Relaxed structures: CrMn2GaN

The amount of Ti in CrMn2GaN was varied, by putting it in place of one Cr atom (site 2 of 2) in cells of 40 and 20 atoms. In each cell the atoms and the lattice relaxed.

Ti substituting for Cr (site 2 of 2) in CrMn2GaN (Pmm2), 25% Ti, spin-polarized, relaxed in LDA:
20
Lattice="-3.717 3.6958 0 3.717 3.6958 0 0 -3.6958 -7.563" pbc="T T T"
Mn 1.858 1.848 -7.545
Cr -0.009 -1.848 -5.757
N -1.858 1.848 -5.758
Cr 0.009 1.848 -5.757
Mn -1.858 -0.006 -5.726
Mn 1.858 0.006 -5.726
N 1.858 1.848 -5.642
Ga 0 0 -3.772
Ti -1.858 1.848 -3.773
Cr 1.858 1.848 -3.768
Ga 0 3.696 -3.772
N 1.858 1.848 -1.894
N -1.858 1.848 -1.781
Mn 0.002 1.848 -1.846
Mn -1.858 3.7 -1.827
Mn 1.858 3.692 -1.827
Mn -0.002 5.544 -1.846
Ga 0 0 -0.024
Mn 1.858 1.848 -0.003
Ga 0 3.696 -0.024
